Relaxed structures: TiSi2

Shear strain was applied to TiSi2 between [100] and [010]. The strain is the decrease of the right angle between them, in hundredths of a radian. Only the atoms relaxed in the strained cells.

TiSi2 (Cmcm), +1.5% shear strain between [100] and [010], relaxed in LDA (VASP):
{"group": "P-1", "cell": {"a": 3.493, "b": 3.538, "c": 6.843, "alpha": 90.0, "beta": 76.08, "gamma": 89.99}, "sites": [["Si", "2i", 0.25, 0.25, 0.5007], ["Si", "2i", 0.4391, 0.75, 0.1197], ["Ti", "2i", 0.1027, 0.75, 0.7949]]}

TiSi2 (Cmcm), +3% shear strain between [100] and [010], relaxed in LDA (VASP):
{"group": "P-1", "cell": {"a": 3.493, "b": 3.538, "c": 6.819, "alpha": 90.0, "beta": 76.88, "gamma": 89.99}, "sites": [["Si", "2i", 0.2502, 0.25, 0.5008], ["Si", "2i", 0.4381, 0.75, 0.1197], ["Ti", "2i", 0.1028, 0.75, 0.7949]]}

TiSi2 (Cmcm), +4.5% shear strain between [100] and [010], relaxed in LDA (VASP):
{"group": "P-1", "cell": {"a": 3.494, "b": 3.538, "c": 6.794, "alpha": 90.0, "beta": 77.69, "gamma": 89.99}, "sites": [["Si", "2i", 0.2505, 0.25, 0.501], ["Si", "2i", 0.4371, 0.75, 0.1198], ["Ti", "2i", 0.1028, 0.75, 0.7949]]}
